Relaxed structures: SrMgF4

In SrMgF4, every Sr atom was replaced by Ca, Ba or Pb. Each began in the structure of SrMgF4, and the atoms and the lattice relaxed within its symmetry.

CaMgF4 (Pmn21), unstable to distortion according to a learned potential, relaxed in PBE (VASP):
{"group": "Pmn2_1", "cell": {"a": 3.569, "b": 5.813, "c": 6.732}, "sites": [["Ca", "2a", 0, 0.4699, 0.6092], ["F", "2a", 0, 0.054, 0.609], ["F", "2a", 0, 0.2864, 0.1138], ["F", "2a", 0, 0.6894, 0.9114], ["F", "2a", 0, 0.7208, 0.3252], ["Mg", "2a", 0, 0.0293, 0.9313]]}

BaMgF4 (Pmn21), unstable to distortion according to a learned potential, relaxed in PBE (VASP):
{"group": "Pmn2_1", "cell": {"a": 4.102, "b": 6.09, "c": 7.456}, "sites": [["Ba", "2a", 0, 0.4766, 0.6178], ["F", "2a", 0, 0.046, 0.6445], ["F", "2a", 0, 0.2677, 0.0791], ["F", "2a", 0, 0.7233, 0.9208], ["F", "2a", 0, 0.7375, 0.3315], ["Mg", "2a", 0, 0.0388, 0.9062]]}

CaMgF4 (Pmn21), held on the lattice of SrMgF4, relaxed in PBE (VASP):
{"group": "Pmn2_1", "cell": {"a": 3.788, "b": 6.044, "c": 6.836}, "sites": [["Ca", "2a", 0, 0.4812, 0.6138], ["F", "2a", 0, 0.0573, 0.6211], ["F", "2a", 0, 0.2785, 0.0962], ["F", "2a", 0, 0.6768, 0.3154], ["F", "2a", 0, 0.6966, 0.9105], ["Mg", "2a", 0, 0.0148, 0.9429]]}
